Relaxed structures: CaMg5InGa

In CaMg5InGa, a fraction x of the Ga atoms was replaced by Al. Every composition used one cell of 16 atoms with 2 of these sites, and the atoms and the lattice relaxed.

CaMg5InGa (C2/c), relaxed in PBEsol (our DFT code) (doubtful):
{"group": "C2/c", "cell": {"a": 9.629, "b": 11.308, "c": 7.421, "beta": 112.85}, "sites": [["Ca", "4a", 0, 0, 0], ["Ga", "4e", 0, 0.2344, 0.25], ["In", "4e", 0, 0.2339, 0.75], ["Mg", "4e", 0, 0.4996, 0.25], ["Mg", "8f", 0.1988, 0.3578, 0.1076], ["Mg", "8f", 0.2066, 0.358, 0.5969]]}

CaMg5InGa (C2/c), relaxed in r2SCAN (our DFT code) (doubtful: the k-mesh, or the interpolation on it, may be too coarse):
{"group": "C2/c", "cell": {"a": 9.625, "b": 11.212, "c": 7.687, "beta": 113.72}, "sites": [["Ca", "4a", 0, 0, 0], ["Ga", "4e", 0, 0.2335, 0.25], ["In", "4e", 0, 0.233, 0.75], ["Mg", "4e", 0, 0.4997, 0.25], ["Mg", "8f", 0.1934, 0.3551, 0.1058], ["Mg", "8f", 0.2015, 0.3559, 0.5933]]}

CaMg5InGa (C2/c), relaxed in rMS-RPBEl (VASP) (doubtful: the k-mesh, or the interpolation on it, may be too coarse):
{"group": "C2/c", "cell": {"a": 9.768, "b": 11.387, "c": 7.719, "beta": 113.26}, "sites": [["Ca", "4a", 0, 0, 0], ["Ga", "4e", 0, 0.2341, 0.75], ["In", "4e", 0, 0.2356, 0.25], ["Mg", "4e", 0, 0.4988, 0.75], ["Mg", "8f", 0.1961, 0.356, 0.6058], ["Mg", "8f", 0.2034, 0.3566, 0.0952]]}

CaMg5InGa (C2/c), relaxed in HSE06 (our DFT code) (doubtful: the k-mesh, or the interpolation on it, may be too coarse):
{"group": "C2/c", "cell": {"a": 9.685, "b": 11.46, "c": 7.473, "beta": 112.87}, "sites": [["Ca", "4a", 0, 0, 0], ["Ga", "4e", 0, 0.235, 0.25], ["In", "4e", 0, 0.2344, 0.75], ["Mg", "4e", 0, 0.4997, 0.25], ["Mg", "8f", 0.1988, 0.3579, 0.1072], ["Mg", "8f", 0.2061, 0.3576, 0.597]]}

CaMg5InGa (C2/c), relaxed in HISS (our DFT code) (doubtful: the k-mesh, or the interpolation on it, may be too coarse):
{"group": "C2/c", "cell": {"a": 9.67, "b": 11.482, "c": 7.469, "beta": 112.89}, "sites": [["Ca", "4a", 0, 0, 0], ["Ga", "4e", 0, 0.2347, 0.25], ["In", "4e", 0, 0.234, 0.75], ["Mg", "4e", 0, 0.4999, 0.25], ["Mg", "8f", 0.1982, 0.3573, 0.1069], ["Mg", "8f", 0.2054, 0.3569, 0.5967]]}

Ca2Mg10AlIn2Ga (C2), relaxed in r2SCAN (our DFT code) (doubtful: the k-mesh, or the interpolation on it, may be too coarse):
{"group": "C2", "cell": {"a": 9.811, "b": 11.664, "c": 7.023, "beta": 111.03}, "sites": [["Al", "2a", 0, 0.2387, 0], ["Ca", "4c", 0.0003, 0.9987, 0.7497], ["Ga", "2b", 0, 0.762, 0.5], ["In", "2a", 0, 0.7624, 0], ["In", "2b", 0, 0.2367, 0.5], ["Mg", "2a", 0, 0.4986, 0], ["Mg", "2b", 0, 0.5005, 0.5], ["Mg", "4c", 0.2067, 0.6384, 0.3603], ["Mg", "4c", 0.2085, 0.3627, 0.8588], ["Mg", "4c", 0.2112, 0.6393, 0.8497], ["Mg", "4c", 0.2153, 0.3615, 0.3537]]}

Ca2Mg10AlIn2Ga (C2), relaxed in rMS-RPBEl (VASP) (doubtful: the k-mesh, or the interpolation on it, may be too coarse):
{"group": "C2", "cell": {"a": 9.964, "b": 11.805, "c": 7.079, "beta": 110.84}, "sites": [["Al", "2a", 0, 0.24, 0], ["Ca", "4c", 0.0006, 0.9987, 0.2506], ["Ga", "2b", 0, 0.7614, 0.5], ["In", "2a", 0, 0.7594, 0], ["In", "2b", 0, 0.2397, 0.5], ["Mg", "2a", 0, 0.4979, 0], ["Mg", "2b", 0, 0.5015, 0.5], ["Mg", "4c", 0.209, 0.6379, 0.3604], ["Mg", "4c", 0.2103, 0.3629, 0.8598], ["Mg", "4c", 0.2136, 0.6386, 0.8519], ["Mg", "4c", 0.2164, 0.362, 0.3541]]}

Ca2Mg10AlIn2Ga (C2), relaxed in HSE06 (our DFT code) (doubtful: the k-mesh, or the interpolation on it, may be too coarse):
{"group": "C2", "cell": {"a": 9.856, "b": 11.739, "c": 7.025, "beta": 110.91}, "sites": [["Al", "2a", 0, 0.2392, 0], ["Ca", "4c", 0.0002, 0.9991, 0.7498], ["Ga", "2b", 0, 0.7614, 0.5], ["In", "2a", 0, 0.7617, 0], ["In", "2b", 0, 0.2377, 0.5], ["Mg", "2a", 0, 0.4986, 0], ["Mg", "2b", 0, 0.5008, 0.5], ["Mg", "4c", 0.2077, 0.6378, 0.3602], ["Mg", "4c", 0.2091, 0.363, 0.8593], ["Mg", "4c", 0.2124, 0.6387, 0.8508], ["Mg", "4c", 0.2157, 0.3618, 0.3538]]}

Ca2Mg10AlIn2Ga (C2), relaxed in HISS (our DFT code) (doubtful: the k-mesh, or the interpolation on it, may be too coarse):
{"group": "C2", "cell": {"a": 9.834, "b": 11.753, "c": 7.041, "beta": 111.0}, "sites": [["Al", "2a", 0, 0.2385, 0], ["Ca", "4c", 0.0002, 0.9991, 0.7498], ["Ga", "2b", 0, 0.7621, 0.5], ["In", "2a", 0, 0.7623, 0], ["In", "2b", 0, 0.237, 0.5], ["Mg", "2a", 0, 0.4987, 0], ["Mg", "2b", 0, 0.5005, 0.5], ["Mg", "4c", 0.2067, 0.6386, 0.3597], ["Mg", "4c", 0.2083, 0.3623, 0.8586], ["Mg", "4c", 0.2111, 0.6394, 0.85], ["Mg", "4c", 0.2149, 0.3612, 0.3535]]}

CaMg5AlIn (C2/c), relaxed in r2SCAN (our DFT code) (doubtful: the k-mesh, or the interpolation on it, may be too coarse):
{"group": "C2/c", "cell": {"a": 9.873, "b": 11.741, "c": 6.945, "beta": 110.6}, "sites": [["Al", "4e", 0, 0.2397, 0.25], ["Ca", "4a", 0, 0, 0], ["In", "4e", 0, 0.2379, 0.75], ["Mg", "4e", 0, 0.4988, 0.25], ["Mg", "8f", 0.2101, 0.3631, 0.1097], ["Mg", "8f", 0.2147, 0.3623, 0.603]]}

CaMg5AlIn (C2/c), relaxed in rMS-RPBEl (VASP) (doubtful: the k-mesh, or the interpolation on it, may be too coarse):
{"group": "C2/c", "cell": {"a": 10.016, "b": 11.86, "c": 7.037, "beta": 110.62}, "sites": [["Al", "4e", 0, 0.2412, 0.25], ["Ca", "4a", 0, 0, 0], ["In", "4e", 0, 0.2415, 0.75], ["Mg", "4e", 0, 0.4981, 0.25], ["Mg", "8f", 0.2119, 0.3632, 0.1106], ["Mg", "8f", 0.2165, 0.3626, 0.6042]]}

CaMg5AlIn (C2/c), relaxed in HSE06 (our DFT code) (doubtful: the k-mesh, or the interpolation on it, may be too coarse):
{"group": "C2/c", "cell": {"a": 9.9, "b": 11.794, "c": 6.978, "beta": 110.64}, "sites": [["Al", "4e", 0, 0.2398, 0.25], ["Ca", "4a", 0, 0, 0], ["In", "4e", 0, 0.2385, 0.75], ["Mg", "4e", 0, 0.4988, 0.25], ["Mg", "8f", 0.2101, 0.3632, 0.1099], ["Mg", "8f", 0.2148, 0.3624, 0.603]]}

CaMg5AlIn (C2/c), relaxed in HISS (our DFT code) (doubtful: the k-mesh, or the interpolation on it, may be too coarse):
{"group": "C2/c", "cell": {"a": 9.888, "b": 11.813, "c": 6.984, "beta": 110.67}, "sites": [["Al", "4e", 0, 0.2392, 0.75], ["Ca", "4a", 0, 0, 0], ["In", "4e", 0, 0.238, 0.25], ["Mg", "4e", 0, 0.4989, 0.75], ["Mg", "8f", 0.2095, 0.3625, 0.6094], ["Mg", "8f", 0.2139, 0.3618, 0.1026]]}
